Relaxed structures: Fe11Si5

In Fe11Si5, one Fe atom in 22 (next to 3 Fe and 5 Si) was replaced by Mn, Co or Ni. All runs used one cell of 32 atoms, in which the atoms and the lattice relaxed.

Mn substituting for Fe (next to 3 Fe and 5 Si) in Fe11Si5 (Pm-3m), 1 in 22, spin-polarized, relaxed in PBEsol:
{"group": "R3m", "cell": {"a": 7.785, "c": 19.06}, "sites": [["Fe", "3a", 0, 0, 0.1238], ["Fe", "3a", 0, 0, 0.3758], ["Fe", "3a", 0, 0, 0.6237], ["Fe", "9b", 0.0012, 0.5006, 0.0002], ["Fe", "9b", 0.0027, 0.5013, 0.1258], ["Fe", "9b", 0.0051, 0.5026, 0.6251], ["Fe", "9b", 0.1667, 0.3333, 0.8333], ["Fe", "9b", 0.1679, 0.3358, 0.708], ["Fe", "9b", 0.168, 0.3361, 0.2079], ["Mn", "3a", 0, 0, 0.8753], ["Si", "3a", 0, 0, 0.0001], ["Si", "3a", 0, 0, 0.2499], ["Si", "3a", 0, 0, 0.4997], ["Si", "3a", 0, 0, 0.7494], ["Si", "9b", 0.0028, 0.5014, 0.2504], ["Si", "9b", 0.1669, 0.3337, 0.0833]]}

Co substituting for Fe (next to 3 Fe and 5 Si) in Fe11Si5 (Pm-3m), 1 in 22, spin-polarized, relaxed in PBEsol:
{"group": "R3m", "cell": {"a": 7.783, "c": 19.074}, "sites": [["Co", "3a", 0, 0, 0.1237], ["Fe", "3a", 0, 0, 0.3761], ["Fe", "3a", 0, 0, 0.6238], ["Fe", "3a", 0, 0, 0.8757], ["Fe", "9b", 0.0009, 0.5004, 0.5001], ["Fe", "9b", 0.0033, 0.5016, 0.6255], ["Fe", "9b", 0.0033, 0.5017, 0.1254], ["Fe", "9b", 0.1669, 0.3338, 0.3334], ["Fe", "9b", 0.1678, 0.3356, 0.2079], ["Fe", "9b", 0.1687, 0.3374, 0.7081], ["Si", "3a", 0, 0, 0.2504], ["Si", "3a", 0, 0, 0.5001], ["Si", "3a", 0, 0, 0.7497], ["Si", "3a", 0, 0, 0.9993], ["Si", "9b", 0.0002, 0.5001, 0.2501], ["Si", "9b", 0.167, 0.3339, 0.0833]]}

Ni substituting for Fe (next to 3 Fe and 5 Si) in Fe11Si5 (Pm-3m), 1 in 22, spin-polarized, relaxed in PBEsol:
{"group": "R3m", "cell": {"a": 7.79, "c": 19.105}, "sites": [["Fe", "3a", 0, 0, 0.3762], ["Fe", "3a", 0, 0, 0.6239], ["Fe", "3a", 0, 0, 0.8752], ["Fe", "9b", 0.0031, 0.5016, 0.5005], ["Fe", "9b", 0.0032, 0.5016, 0.6256], ["Fe", "9b", 0.0036, 0.5018, 0.1253], ["Fe", "9b", 0.1671, 0.3341, 0.2076], ["Fe", "9b", 0.1672, 0.3344, 0.3335], ["Fe", "9b", 0.17, 0.34, 0.7085], ["Ni", "3a", 0, 0, 0.1237], ["Si", "3a", 0, 0, 0.2514], ["Si", "3a", 0, 0, 0.5003], ["Si", "3a", 0, 0, 0.7494], ["Si", "3a", 0, 0, 0.9976], ["Si", "9b", 0.0009, 0.5004, 0.2501], ["Si", "9b", 0.1683, 0.3366, 0.0831]]}
